Relaxed structures: HfTiV2O8

The amount of N in HfTiV2O8 was varied, by putting it in place of one O atom (next to 1 Ti and 2 V) in cells of 36 and 12 atoms. In each cell the atoms and the lattice relaxed.

HfTiV2O8 (Immm), spin-polarized, relaxed in PBEsol (VASP):
{"group": "Immm", "cell": {"a": 5.934, "b": 6.492, "c": 6.565}, "sites": [["Hf", "2c", 0, 0, 0.5], ["O", "4i", 0, 0, 0.1844], ["O", "4j", 0, 0.5, 0.307], ["O", "8n", 0.238, 0.2966, 0], ["Ti", "2d", 0, 0.5, 0], ["V", "4e", 0.2461, 0.5, 0.5]]}

N substituting for O (next to 1 Ti and 2 V) in HfTiV2O8 (Immm), 4.17% N, spin-polarized, relaxed in PBEsol (VASP):
36
Lattice="0 6.4526 0 -6.7326 0 -0.0227 3.3976 -3.2263 8.9327" pbc="T T T"
O -4.654 3.225 -0.01
O -5.316 -0.001 0.2
V 0.26 -0.001 1.433
O 0.001 1.917 1.402
O 0.001 4.534 1.402
V -3.177 3.225 1.489
O -3.298 1.301 1.553
O -3.298 5.15 1.553
O -5.562 -0.001 2.94
O -4.628 3.225 2.928
O -2.059 3.225 2.919
Ti -3.091 -0.001 2.961
O -1.274 -0.001 3.007
Hf 0.055 3.225 2.97
O -3.367 -1.311 4.362
O -3.367 1.309 4.362
V -3.439 3.225 4.359
V -0.017 -0.001 4.528
O -0.054 1.928 4.549
O -0.054 4.523 4.549
Hf -3.407 -0.001 5.934
O -1.327 -0.001 5.938
O -2.165 3.225 5.946
O 1.269 -0.001 5.951
Ti -0.215 3.225 5.952
N 2.014 3.225 5.996
V -3.567 3.225 7.19
V -0.015 -0.001 7.34
O -0.069 -1.923 7.367
O -0.069 1.921 7.367
O -3.328 -1.319 7.498
O -3.328 1.317 7.498
Ti -3.078 -0.001 8.896
O 1.176 -0.001 8.914
Hf 0.222 3.225 8.916
O 2.239 3.225 8.871

N substituting for O (next to 1 Ti and 2 V) in HfTiV2O8 (Immm), 12.5% N, spin-polarized, relaxed in PBEsol (VASP) (doubtful):
12
Lattice="3.3229 -3.2059 2.9613 3.3229 3.2059 2.9613 -3.409 3.2059 3.0574" pbc="T T T"
O 1.173 0.005 3.031
Ti 3.185 0.005 2.971
Hf 0.114 3.211 3.016
O 2.13 3.211 3.042
O 3.339 -1.297 4.387
O 3.339 1.308 4.387
O -0.186 1.921 4.58
O -0.186 4.501 4.58
V 0.034 0.005 4.68
V 3.113 3.211 4.728
O 1.315 0.005 5.756
N 1.919 3.211 5.861
